Ag2SnCdCl6 (R3)

Ag2SnCdCl6 was built from Na2PbCdCl6 (R3) by replacing Na by Ag, then replacing Pb by Sn.

How was it computed?
HSE06: hybrid DFT (our DFT code), gave the structure
G0W0@r2SCAN: many-body GW (VASP), at the HSE06 geometry
r2SCAN: meta-GGA DFT (our DFT code), relaxed for itself

Computing times, on virtual CPUs of a shared AMD EPYC server
Method | k-points | One run
HSE06 (our DFT code) | 5×5×5 | 52 s on 6 CPUs
r2SCAN (our DFT code) | 5×5×5 | 71 s on 1 CPU
SCAN (GPAW) | 5×5×5 | not given
MS1 (VASP) | 5×5×5 | not given
DD-r2SCANH (VASP) | 3×3×3 | not given
G0W0@r2SCAN (VASP) | 2×2×2 | not given
evGW0@r2SCAN (VASP) | 2×2×2 | not given
G0W0+BSE (VASP) | 5×5×5 | not given
One run is the wall time to compute the 10-atom cell from scratch, at fixed geometry with those k-points, plus any analysis of its bands, orbitals and charges, which differs between methods. One run of DD-r2SCANH (VASP) leaves out the run for its permittivity. The time of a method with +BSE in its name includes its semilocal bands and screening, but not the run whose gap it borrows.

The G0W0@r2SCAN gap is rough, as its basis and k-mesh aren't fully converged.

Where are the atoms?
{"space_group": "R3 (No. 146, hexagonal axes)", "abc_angstrom": [6.966, 6.966, 18.708], "angles": [90, 90, 120], "sites": [["Ag", "3a", 0, 0, 0.9948], ["Ag", "3a", 0, 0, 0.4882], ["Cl", "9b", 0.0354, 0.6651, 0.2713], ["Cl", "9b", 0.3288, 0.0198, 0.0998], ["Cd", "3a", 0, 0, 0.6958], ["Sn", "3a", 0, 0, 0.1982]]}

Cd has 6 Cl at 2.63 to 2.68 Å; Ag has 6 Cl at 2.67 to 3.00 Å; Sn has 6 Cl at 2.82 to 2.89 Å.

What does the calculation predict?
Property | Method and value
Band gap (eV) | HSE06 gives 3.64, G0W0@r2SCAN gives 4.28, r2SCAN gives 2.96
Formation energy (eV/atom) | HSE06 gives −0.906, r2SCAN gives −0.985
Volume per atom (Å³) | HSE06 gives 26.20, r2SCAN gives 25.65
Harmonic-mean hole mass (m_e) | r2SCAN gives 1.50

In HSE06 the gap is indirect. The self-consistent evGW0@r2SCAN in the program VASP gives a band gap of 4.52 eV. Local-orbital LDA in the program SIESTA disagrees on the volume per atom, giving 23.15 Å³. Excitons were added by the Bethe-Salpeter equation (G0W0+BSE, in VASP), on r2SCAN bands moved rigidly to the gap of G0W0@r2SCAN. In tests, such excitons' binding energies lay 10 to 90% above those of published calculations. The ions are held still. In a polar crystal their screening weakens the real binding, at times severalfold if it is well under 1 eV. The equation's k-mesh and limited bands can put its refractive index 5% off, or 10% near the absorption edge. Too narrow a borrowed gap puts the excitons too low by as much, and an index too high. In G0W0+BSE, the lowest direct exciton's binding energy is 0.66 eV, the lowest bright exciton's energy is 3.84 eV and the mean refractive index at 589 nm is 2.10. The binding energy counts from the smallest direct gap, and that exciton is bright.

What is known of its stability?
At 0 K, HSE06 finds no imaginary vibration at the zone centre.